Relaxed structures: CdZnSe2

In CdZnSe2, one Se atom in 18 (next to 1 Cd and 3 Zn) was replaced by S or As. All runs used one cell of 36 atoms, in which the atoms and the lattice relaxed.

S substituting for Se (next to 1 Cd and 3 Zn) in CdZnSe2 (P3m1), 1 in 18, relaxed in LDA:
{"group": "R3m", "cell": {"a": 12.182, "c": 20.217}, "sites": [["Cd", "3a", 0, 0, 0.2252], ["Cd", "3a", 0, 0, 0.558], ["Cd", "3a", 0, 0, 0.8952], ["Cd", "18c", 0.0009, 0.3341, 0.8909], ["S", "3a", 0, 0, 0.0191], ["Se", "3a", 0, 0, 0.3527], ["Se", "3a", 0, 0, 0.6858], ["Se", "9b", 0.2207, 0.1104, 0.8415], ["Se", "9b", 0.2209, 0.1105, 0.1726], ["Se", "9b", 0.2221, 0.111, 0.507], ["Se", "18c", 0.0015, 0.3345, 0.6857], ["Zn", "9b", 0.214, 0.107, 0.0534], ["Zn", "9b", 0.2219, 0.111, 0.7223], ["Zn", "9b", 0.2219, 0.4439, 0.0546]]}

As substituting for Se (next to 1 Cd and 3 Zn) in CdZnSe2 (P3m1), 1 in 18, relaxed in LDA:
{"group": "R3m", "cell": {"a": 12.18, "c": 20.313}, "sites": [["As", "3a", 0, 0, 0.0198], ["Cd", "3a", 0, 0, 0.224], ["Cd", "3a", 0, 0, 0.5572], ["Cd", "3a", 0, 0, 0.8963], ["Cd", "18c", 0.0018, 0.334, 0.5585], ["Se", "3a", 0, 0, 0.3519], ["Se", "3a", 0, 0, 0.6848], ["Se", "9b", 0.2198, 0.1099, 0.8393], ["Se", "9b", 0.2213, 0.4427, 0.8409], ["Se", "9b", 0.2218, 0.4437, 0.1734], ["Se", "18c", 0.0002, 0.3341, 0.3524], ["Zn", "9b", 0.2157, 0.1079, 0.0548], ["Zn", "9b", 0.2219, 0.4439, 0.3876], ["Zn", "9b", 0.222, 0.4439, 0.0543]]}
